Relaxed structures: Zn2SeTe

Hydrostatic pressure was applied to Zn2SeTe. The atoms and the lattice relaxed at each pressure.

Zn2SeTe (P-4m2), relaxed in PBEsol (VASP):
{"group": "P-4m2", "cell": {"a": 4.147, "c": 5.84}, "sites": [["Se", "1b", 0.5, 0.5, 0], ["Te", "1d", 0, 0, 0.5], ["Zn", "2g", 0, 0.5, 0.7683]]}

Zn2SeTe (P-4m2), relaxed in LDA (CP2K):
{"group": "P-4m2", "cell": {"a": 4.115, "c": 5.791}, "sites": [["Se", "1b", 0.5, 0.5, 0], ["Te", "1d", 0, 0, 0.5], ["Zn", "2g", 0, 0.5, 0.7688]]}

Zn2SeTe (P-4m2), at 2 GPa, relaxed in PBEsol (VASP):
{"group": "P-4m2", "cell": {"a": 4.104, "c": 5.773}, "sites": [["Se", "1b", 0.5, 0.5, 0], ["Te", "1d", 0, 0, 0.5], ["Zn", "2g", 0, 0.5, 0.7689]]}

Zn2SeTe (P-4m2), at 2 GPa, relaxed in LDA (CP2K):
{"group": "P-4m2", "cell": {"a": 4.075, "c": 5.731}, "sites": [["Se", "1b", 0.5, 0.5, 0], ["Te", "1d", 0, 0, 0.5], ["Zn", "2g", 0, 0.5, 0.7693]]}

Zn2SeTe (P-4m2), at 4 GPa, relaxed in PBEsol (VASP):
{"group": "P-4m2", "cell": {"a": 4.066, "c": 5.715}, "sites": [["Se", "1b", 0.5, 0.5, 0], ["Te", "1d", 0, 0, 0.5], ["Zn", "2g", 0, 0.5, 0.7692]]}

Zn2SeTe (P-4m2), at 4 GPa, relaxed in LDA (CP2K):
{"group": "P-4m2", "cell": {"a": 4.04, "c": 5.678}, "sites": [["Se", "1b", 0.5, 0.5, 0], ["Te", "1d", 0, 0, 0.5], ["Zn", "2g", 0, 0.5, 0.7697]]}

Zn2SeTe (P-4m2), at 6 GPa, relaxed in PBEsol (VASP):
{"group": "P-4m2", "cell": {"a": 4.033, "c": 5.664}, "sites": [["Se", "1b", 0.5, 0.5, 0], ["Te", "1d", 0, 0, 0.5], ["Zn", "2g", 0, 0.5, 0.7695]]}

Zn2SeTe (P-4m2), at 6 GPa, relaxed in LDA (CP2K):
{"group": "P-4m2", "cell": {"a": 4.008, "c": 5.633}, "sites": [["Se", "1b", 0.5, 0.5, 0], ["Te", "1d", 0, 0, 0.5], ["Zn", "2g", 0, 0.5, 0.7699]]}
